Relaxed structures: HfTiCu

Films of HfTiCu were cut with (110) or (101) faces. Each has the bulk's composition, and bare surfaces. The in-plane lattice was held at the bulk's, and all atoms relaxed.

The (110) surface of HfTiCu (P4/mmm), 8.6 Å film, relaxed in r2SCAN:
24
Lattice="10.7588 0 0 0 4.3376 0 0 0 19.4606" pbc="T T F"
Hf 3.612 2.169 6.429
Hf 7.147 2.169 6.429
Cu 5.379 0 6.562
Ti 1.526 0 6.709
Ti 9.233 0 6.709
Cu 0 2.169 6.69
Cu 5.379 2.169 8.38
Hf 3.644 0 8.616
Hf 7.115 0 8.616
Ti 1.689 2.169 8.64
Ti 9.069 2.169 8.64
Cu 0 0 8.756
Cu 0 2.169 10.705
Ti 1.689 0 10.82
Ti 9.069 0 10.82
Hf 3.644 2.169 10.844
Hf 7.115 2.169 10.844
Cu 5.379 0 11.081
Cu 0 0 12.77
Ti 1.526 2.169 12.752
Ti 9.233 2.169 12.752
Cu 5.379 2.169 12.898
Hf 3.612 0 13.032
Hf 7.147 0 13.032

The (110) surface of HfTiCu (P4/mmm), 8.6 Å film, relaxed in PBEsol:
24
Lattice="10.6537 0 0 0 4.3063 0 0 0 19.4606" pbc="T T F"
Hf 3.579 2.153 6.466
Hf 7.075 2.153 6.466
Cu 5.327 0 6.603
Ti 1.506 0 6.703
Ti 9.147 0 6.703
Cu 0 2.153 6.675
Cu 5.327 2.153 8.471
Hf 3.58 0 8.624
Hf 7.074 0 8.624
Ti 1.654 2.153 8.632
Ti 9 2.153 8.632
Cu 0 0 8.78
Cu 0 2.153 10.681
Ti 1.654 0 10.828
Ti 9 0 10.828
Hf 3.58 2.153 10.837
Hf 7.074 2.153 10.837
Cu 5.327 0 10.989
Cu 0 0 12.786
Ti 1.506 2.153 12.758
Ti 9.147 2.153 12.758
Cu 5.327 2.153 12.857
Hf 3.579 0 12.995
Hf 7.075 0 12.995

The (101) surface of HfTiCu (P4/mmm), 11.7 Å film, relaxed in r2SCAN:
24
Lattice="11.1874 0 0 0 3.0671 0 0 0 23.8407" pbc="T T F"
Hf 7.199 0 6.653
Ti 0.924 1.534 6.684
Cu 4.886 1.534 7.368
Cu 10.102 0 7.466
Hf 2.654 0 8.397
Ti 8.329 1.534 8.688
Hf 5.936 0 9.409
Ti 0.263 1.534 9.368
Cu 3.862 1.534 10.546
Cu 9.587 0 10.587
Hf 1.728 0 11.381
Ti 7.485 1.534 11.415
Ti 10.662 1.534 12.426
Hf 5.231 0 12.459
Cu 8.56 0 13.254
Cu 3.097 1.534 13.295
Hf 1.023 0 14.432
Ti 6.696 1.534 14.472
Ti 9.817 1.534 15.152
Hf 4.305 0 15.444
Cu 8.045 0 16.375
Cu 2.073 1.534 16.472
Hf 10.947 0 17.188
Ti 6.035 1.534 17.157

The (101) surface of HfTiCu (P4/mmm), 11.7 Å film, relaxed in PBEsol:
24
Lattice="11.0804 0 0 0 3.045 0 0 0 23.8407" pbc="T T F"
Hf 7.132 0 6.695
Ti 0.958 1.523 6.729
Cu 4.808 1.523 7.368
Cu 9.992 0 7.463
Hf 2.634 0 8.446
Ti 8.251 1.523 8.716
Hf 5.866 0 9.413
Ti 0.24 1.523 9.361
Cu 9.51 0 10.615
Cu 3.829 1.523 10.588
Hf 1.685 0 11.377
Ti 7.413 1.523 11.398
Ti 10.559 1.523 12.442
Hf 5.208 0 12.464
Cu 8.463 0 13.226
Cu 3.063 1.523 13.253
Hf 1.026 0 14.428
Ti 6.653 1.523 14.479
Ti 9.722 1.523 15.125
Hf 4.258 0 15.395
Cu 7.981 0 16.378
Cu 2.084 1.523 16.473
Hf 10.841 0 17.146
Ti 5.935 1.523 17.112
